Relaxed structures: C16H6Cl2N4

Hydrostatic pressure was applied to C16H6Cl2N4. The atoms and the lattice relaxed at each pressure.

C16H6Cl2N4 (P21/c), relaxed in r2SCAN+D3(BJ) (our DFT code):
{"group": "P2_1/c", "cell": {"a": 3.735, "b": 19.195, "c": 8.967, "beta": 103.07}, "sites": [["C", "4e", 0.2641, 0.6801, 0.2696], ["C", "4e", 0.3269, 0.0823, 0.0299], ["C", "4e", 0.3615, 0.694, 0.424], ["C", "4e", 0.3694, 0.6179, 0.2095], ["C", "4e", 0.3867, 0.5485, 0.0137], ["C", "4e", 0.4007, 0.5017, 0.8822], ["C", "4e", 0.4189, 0.0679, 0.1868], ["C", "4e", 0.4355, 0.1443, 0.9768], ["Cl", "4e", 0.3112, 0.1608, 0.7826], ["H", "4e", 0.1041, 0.7174, 0.1917], ["H", "4e", 0.1631, 0.0455, 0.9517], ["H", "4e", 0.2839, 0.7429, 0.4682], ["N", "4e", 0.2681, 0.6076, 0.053], ["N", "4e", 0.2976, 0.0056, 0.2354]]}

C16H6Cl2N4 (P21/c), relaxed in rVV10 (our DFT code):
{"group": "P2_1/c", "cell": {"a": 3.733, "b": 19.079, "c": 8.995, "beta": 103.76}, "sites": [["C", "4e", 0.2644, 0.6821, 0.2707], ["C", "4e", 0.3234, 0.0828, 0.0272], ["C", "4e", 0.3629, 0.696, 0.4263], ["C", "4e", 0.37, 0.6193, 0.2102], ["C", "4e", 0.3865, 0.549, 0.0133], ["C", "4e", 0.3995, 0.5019, 0.8817], ["C", "4e", 0.4164, 0.0685, 0.185], ["C", "4e", 0.4327, 0.1455, 0.9738], ["Cl", "4e", 0.3064, 0.1611, 0.7771], ["H", "4e", 0.1034, 0.7202, 0.1922], ["H", "4e", 0.1572, 0.0456, 0.9481], ["H", "4e", 0.2852, 0.7455, 0.4702], ["N", "4e", 0.2673, 0.6091, 0.0524], ["N", "4e", 0.2945, 0.0054, 0.2337]]}

C16H6Cl2N4 (P21/c), relaxed in LDA (VASP):
{"group": "P2_1/c", "cell": {"a": 3.627, "b": 18.424, "c": 8.868, "beta": 104.44}, "sites": [["C", "4e", 0.2336, 0.6839, 0.2741], ["C", "4e", 0.3304, 0.0829, 0.0222], ["C", "4e", 0.331, 0.6975, 0.4314], ["C", "4e", 0.3506, 0.6204, 0.2126], ["C", "4e", 0.3767, 0.5496, 0.0135], ["C", "4e", 0.396, 0.502, 0.8806], ["C", "4e", 0.4227, 0.0689, 0.1816], ["C", "4e", 0.4532, 0.146, 0.9677], ["Cl", "4e", 0.3295, 0.1607, 0.7708], ["H", "4e", 0.0612, 0.7233, 0.1939], ["H", "4e", 0.148, 0.0449, 0.9407], ["H", "4e", 0.2439, 0.7486, 0.4763], ["N", "4e", 0.2477, 0.6102, 0.0542], ["N", "4e", 0.2894, 0.0057, 0.2313]]}

C16H6Cl2N4 (P21/c), relaxed in HSE06+D3(BJ) (our DFT code):
{"group": "P2_1/c", "cell": {"a": 3.828, "b": 19.216, "c": 8.976, "beta": 104.05}, "sites": [["C", "4e", 0.2676, 0.6792, 0.2673], ["C", "4e", 0.3194, 0.0833, 0.0305], ["C", "4e", 0.3653, 0.6934, 0.4215], ["C", "4e", 0.3737, 0.6175, 0.208], ["C", "4e", 0.3878, 0.5481, 0.0132], ["C", "4e", 0.3987, 0.5012, 0.8819], ["C", "4e", 0.4135, 0.0685, 0.1876], ["C", "4e", 0.429, 0.1446, 0.9782], ["Cl", "4e", 0.3059, 0.1617, 0.7845], ["H", "4e", 0.1059, 0.7159, 0.1885], ["H", "4e", 0.1545, 0.047, 0.9516], ["H", "4e", 0.2859, 0.7418, 0.4651], ["N", "4e", 0.271, 0.6067, 0.0518], ["N", "4e", 0.294, 0.0066, 0.2356]]}

C16H6Cl2N4 (P21/c), at 1 GPa, relaxed in LDA (VASP):
{"group": "P2_1/c", "cell": {"a": 3.506, "b": 18.193, "c": 8.884, "beta": 106.15}, "sites": [["C", "4e", 0.2057, 0.6858, 0.2669], ["C", "4e", 0.2999, 0.6995, 0.425], ["C", "4e", 0.3325, 0.6218, 0.2079], ["C", "4e", 0.3489, 0.0834, 0.0227], ["C", "4e", 0.3718, 0.5504, 0.0107], ["C", "4e", 0.399, 0.5023, 0.8795], ["C", "4e", 0.4369, 0.0694, 0.1827], ["C", "4e", 0.4805, 0.1471, 0.9707], ["Cl", "4e", 0.3632, 0.1607, 0.7726], ["H", "4e", 0.0293, 0.7257, 0.1838], ["H", "4e", 0.1605, 0.0447, 0.9386], ["H", "4e", 0.2069, 0.7486, 0.9677], ["N", "4e", 0.2351, 0.6118, 0.0486], ["N", "4e", 0.296, 0.0054, 0.2292]]}

C16H6Cl2N4 (P21/c), at 2 GPa, relaxed in r2SCAN+D3(BJ) (our DFT code):
{"group": "P2_1/c", "cell": {"a": 3.524, "b": 18.557, "c": 8.881, "beta": 104.79}, "sites": [["C", "4e", 0.2271, 0.6847, 0.2678], ["C", "4e", 0.3207, 0.6984, 0.4252], ["C", "4e", 0.3457, 0.621, 0.2085], ["C", "4e", 0.3487, 0.0829, 0.0244], ["C", "4e", 0.3795, 0.5502, 0.0115], ["C", "4e", 0.4034, 0.5023, 0.88], ["C", "4e", 0.4355, 0.0689, 0.1837], ["C", "4e", 0.4692, 0.1464, 0.9721], ["Cl", "4e", 0.3506, 0.1606, 0.7738], ["H", "4e", 0.0597, 0.7234, 0.187], ["H", "4e", 0.1757, 0.0447, 0.9433], ["H", "4e", 0.2347, 0.7489, 0.4679], ["N", "4e", 0.2508, 0.6113, 0.0491], ["N", "4e", 0.3032, 0.0048, 0.2305]]}

C16H6Cl2N4 (P21/c), at 2 GPa, relaxed in rVV10 (our DFT code):
{"group": "P2_1/c", "cell": {"a": 3.544, "b": 18.522, "c": 8.924, "beta": 105.45}, "sites": [["C", "4e", 0.2204, 0.6856, 0.2672], ["C", "4e", 0.314, 0.6994, 0.4254], ["C", "4e", 0.3419, 0.6218, 0.2081], ["C", "4e", 0.3498, 0.0834, 0.0232], ["C", "4e", 0.378, 0.5505, 0.0109], ["C", "4e", 0.4029, 0.5023, 0.8796], ["C", "4e", 0.4368, 0.0694, 0.183], ["C", "4e", 0.4733, 0.1472, 0.971], ["Cl", "4e", 0.3535, 0.1608, 0.771], ["H", "4e", 0.0511, 0.7247, 0.1857], ["H", "4e", 0.1736, 0.0451, 0.9413], ["H", "4e", 0.226, 0.7498, 0.9676], ["N", "4e", 0.2466, 0.6121, 0.0478], ["N", "4e", 0.3018, 0.0048, 0.2293]]}

C16H6Cl2N4 (P21/c), at 2 GPa, relaxed in LDA (VASP):
{"group": "P2_1/c", "cell": {"a": 3.43, "b": 18.047, "c": 8.805, "beta": 105.89}, "sites": [["C", "4e", 0.1946, 0.687, 0.2688], ["C", "4e", 0.2877, 0.7007, 0.4282], ["C", "4e", 0.3253, 0.6227, 0.2092], ["C", "4e", 0.3562, 0.0836, 0.0196], ["C", "4e", 0.3695, 0.5509, 0.0107], ["C", "4e", 0.4001, 0.5024, 0.8788], ["C", "4e", 0.4423, 0.0698, 0.1806], ["C", "4e", 0.4913, 0.1477, 0.967], ["Cl", "4e", 0.3756, 0.1604, 0.7674], ["H", "4e", 0.0158, 0.7273, 0.1853], ["H", "4e", 0.1643, 0.0446, 0.9352], ["H", "4e", 0.193, 0.7468, 0.9708], ["N", "4e", 0.2297, 0.6128, 0.0488], ["N", "4e", 0.2978, 0.0053, 0.2274]]}

C16H6Cl2N4 (P21/c), at 2 GPa, relaxed in HSE06+D3(BJ) (our DFT code):
{"group": "P2_1/c", "cell": {"a": 3.567, "b": 18.529, "c": 8.883, "beta": 105.18}, "sites": [["C", "4e", 0.2324, 0.6844, 0.2672], ["C", "4e", 0.3265, 0.6981, 0.4242], ["C", "4e", 0.3425, 0.0833, 0.0248], ["C", "4e", 0.3505, 0.6209, 0.2081], ["C", "4e", 0.3809, 0.5502, 0.0116], ["C", "4e", 0.4022, 0.5021, 0.8799], ["C", "4e", 0.4311, 0.0692, 0.1842], ["C", "4e", 0.4623, 0.1465, 0.9726], ["Cl", "4e", 0.3439, 0.1612, 0.7752], ["H", "4e", 0.0648, 0.7231, 0.1863], ["H", "4e", 0.1694, 0.0452, 0.9435], ["H", "4e", 0.2399, 0.7484, 0.4668], ["N", "4e", 0.2545, 0.611, 0.0492], ["N", "4e", 0.3012, 0.0052, 0.231]]}

C16H6Cl2N4 (P21/c), at 4 GPa, relaxed in r2SCAN+D3(BJ) (our DFT code):
{"group": "P2_1/c", "cell": {"a": 3.413, "b": 18.236, "c": 8.814, "beta": 105.71}, "sites": [["C", "4e", 0.2031, 0.687, 0.2665], ["C", "4e", 0.2953, 0.7008, 0.4255], ["C", "4e", 0.3308, 0.6227, 0.2077], ["C", "4e", 0.3615, 0.0834, 0.0214], ["C", "4e", 0.375, 0.5511, 0.0102], ["C", "4e", 0.4049, 0.5025, 0.8787], ["C", "4e", 0.4455, 0.0696, 0.182], ["C", "4e", 0.4899, 0.1477, 0.9696], ["Cl", "4e", 0.3753, 0.1604, 0.769], ["H", "4e", 0.0302, 0.7263, 0.1837], ["H", "4e", 0.1821, 0.0446, 0.9387], ["H", "4e", 0.2043, 0.7479, 0.9675], ["N", "4e", 0.2397, 0.6133, 0.0468], ["N", "4e", 0.3062, 0.0045, 0.2276]]}

C16H6Cl2N4 (P21/c), at 4 GPa, relaxed in rVV10 (our DFT code):
{"group": "P2_1/c", "cell": {"a": 3.434, "b": 18.25, "c": 8.856, "beta": 106.25}, "sites": [["C", "4e", 0.1969, 0.6876, 0.2654], ["C", "4e", 0.2887, 0.7015, 0.4251], ["C", "4e", 0.3271, 0.6232, 0.207], ["C", "4e", 0.3639, 0.0839, 0.0206], ["C", "4e", 0.3739, 0.5513, 0.0095], ["C", "4e", 0.405, 0.5025, 0.8785], ["C", "4e", 0.4476, 0.07, 0.1816], ["C", "4e", 0.4947, 0.1483, 0.9691], ["Cl", "4e", 0.3786, 0.1606, 0.767], ["H", "4e", 0.0224, 0.7271, 0.1819], ["H", "4e", 0.1818, 0.0451, 0.9371], ["H", "4e", 0.196, 0.747, 0.9665], ["N", "4e", 0.2361, 0.6137, 0.0453], ["N", "4e", 0.306, 0.0046, 0.2266]]}

C16H6Cl2N4 (P21/c), at 4 GPa, relaxed in LDA (VASP):
{"group": "P2_1/c", "cell": {"a": 3.327, "b": 17.821, "c": 8.734, "beta": 106.62}, "sites": [["C", "4e", 0.1687, 0.6888, 0.2663], ["C", "4e", 0.26, 0.7027, 0.4272], ["C", "4e", 0.3088, 0.624, 0.2077], ["C", "4e", 0.365, 0.5516, 0.0091], ["C", "4e", 0.3723, 0.0841, 0.0173], ["C", "4e", 0.4024, 0.5025, 0.8776], ["C", "4e", 0.4545, 0.0704, 0.1795], ["C", "4e", 0.4842, 0.6488, 0.5344], ["Cl", "4e", 0.405, 0.1602, 0.7641], ["H", "4e", 0.0151, 0.2293, 0.3195], ["H", "4e", 0.1612, 0.744, 0.9687], ["H", "4e", 0.1736, 0.0448, 0.9312], ["N", "4e", 0.2179, 0.6143, 0.0459], ["N", "4e", 0.3024, 0.0052, 0.2246]]}

C16H6Cl2N4 (P21/c), at 4 GPa, relaxed in HSE06+D3(BJ) (our DFT code):
{"group": "P2_1/c", "cell": {"a": 3.438, "b": 18.206, "c": 8.812, "beta": 105.98}, "sites": [["C", "4e", 0.2088, 0.6868, 0.2662], ["C", "4e", 0.301, 0.7005, 0.4249], ["C", "4e", 0.3355, 0.6226, 0.2076], ["C", "4e", 0.3564, 0.0836, 0.0217], ["C", "4e", 0.3765, 0.5512, 0.0103], ["C", "4e", 0.4042, 0.5024, 0.8786], ["C", "4e", 0.4418, 0.0698, 0.1824], ["C", "4e", 0.4837, 0.1477, 0.9699], ["Cl", "4e", 0.3695, 0.1608, 0.7702], ["H", "4e", 0.0363, 0.7262, 0.1834], ["H", "4e", 0.1774, 0.0448, 0.9388], ["H", "4e", 0.2099, 0.7482, 0.9667], ["N", "4e", 0.244, 0.613, 0.047], ["N", "4e", 0.3053, 0.0048, 0.2282]]}
